Relaxed structures: Hf2ZrTiO8

One point defect at a time was put into Hf2ZrTiO8: O vacancy (site 2 of 8); O vacancy (site 6 of 8); Li interstitial. The perfect cell has 24 atoms. Its lattice was held, and the atoms relaxed.

Hf2ZrTiO8 (Pm), relaxed in PBE (VASP):
{"group": "Pm", "cell": {"a": 6.368, "b": 3.971, "c": 9.518, "beta": 90.01}, "sites": [["Hf", "1a", 0.4988, 0, 0.865], ["Hf", "1b", 0.5013, 0.5, 0.1478], ["O", "1a", 0.0009, 0, 0.4044], ["O", "1a", 0.249, 0, 0.749], ["O", "1a", 0.5008, 0, 0.0904], ["O", "1a", 0.7454, 0, 0.7458], ["O", "1b", 0.0001, 0.5, 0.5675], ["O", "1b", 0.2427, 0.5, 0.2587], ["O", "1b", 0.5, 0.5, 0.9255], ["O", "1b", 0.7611, 0.5, 0.2575], ["Ti", "1b", 0.0013, 0.5, 0.3602], ["Zr", "1a", 0.9987, 0, 0.6282]]}

A neutral O vacancy (site 2 of 8) in Hf2ZrTiO8 (Pm), 24-atom cell, relaxed in PBE (VASP):
23
Lattice="-6.3683 3.9707 0.0003 6.3683 3.9707 -0.0003 0.0004 3.9707 -9.518" pbc="T T T"
O -3.21 7.941 -8.689
O 3.271 7.941 -8.695
Hf -3.179 5.943 -8.128
Hf 3.19 5.969 -8.128
O -1.53 5.964 -7.061
O 1.533 6.003 -7.059
O -1.53 9.919 -7.061
O 1.533 9.88 -7.059
Ti -0.006 5.979 -6.072
Ti -0.006 9.904 -6.072
O 0.036 3.971 -5.63
O -0.048 7.941 -5.614
O -0.087 1.967 -4.073
O -0.087 5.974 -4.073
Zr 0.028 3.971 -3.523
Zr -0.095 7.941 -3.468
O 1.757 3.971 -2.537
O -1.598 3.971 -2.399
O 1.48 7.941 -2.31
Hf -3.204 3.971 -1.303
Hf 3.275 3.971 -1.345
O 3.236 5.94 -0.748
O -3.132 5.972 -0.747

A neutral O vacancy (site 6 of 8) in Hf2ZrTiO8 (Pm), 24-atom cell, relaxed in PBE (VASP):
23
Lattice="-6.3683 3.9707 0.0003 6.3683 3.9707 -0.0003 0.0004 3.9707 -9.518" pbc="T T T"
O -3.154 7.941 -8.691
O 3.102 7.941 -8.696
Hf -3.185 5.943 -8.129
Hf 3.183 5.969 -8.13
O -1.529 5.909 -7.062
O 1.535 5.948 -7.062
O -4.834 5.964 -7.061
O 4.84 6.003 -7.062
Ti 0.01 5.934 -6.073
Ti 0.01 9.949 -6.073
O 0.053 3.971 -5.615
O -0.031 7.941 -5.632
O 0.087 2.004 -4.074
O 0.087 5.938 -4.074
Zr 0.096 3.971 -3.469
Zr -0.028 7.941 -3.525
O 4.61 3.971 -2.54
O 1.597 7.941 -2.399
O -1.481 3.971 -2.312
Hf -3.164 3.971 -1.305
Hf 3.093 3.971 -1.347
O 3.132 5.94 -0.749
O -3.236 5.972 -0.749

A neutral Li interstitial in Hf2ZrTiO8 (Pm), 24-atom cell, spin-polarized, relaxed in PBE (VASP):
25
Lattice="-6.3683 3.9707 0.0003 6.3683 3.9707 -0.0003 0.0004 3.9707 -9.518" pbc="T T T"
O -3.002 7.941 -8.764
O 3.461 7.941 -8.727
Hf 3.269 5.929 -8.213
Hf -3.1 5.983 -8.213
Li -1.257 3.971 -7.244
O -1.44 5.858 -7.201
O -1.44 10.025 -7.201
O -4.697 5.93 -7.115
O 1.671 5.982 -7.116
Ti 0.133 6.021 -6.118
Ti 0.133 9.862 -6.118
O -0.025 3.971 -5.764
O -0.028 7.941 -5.735
O 0.091 1.978 -4.147
O 0.091 5.964 -4.147
Zr 0.013 3.971 -3.632
Zr 0.001 7.941 -3.59
O -1.628 3.971 -2.544
O 1.584 3.971 -2.452
O -1.634 7.941 -2.504
O 1.575 7.941 -2.426
Hf -3.172 3.971 -1.38
Hf 3.183 3.971 -1.362
O -3.251 5.957 -0.801
O 3.117 5.955 -0.801
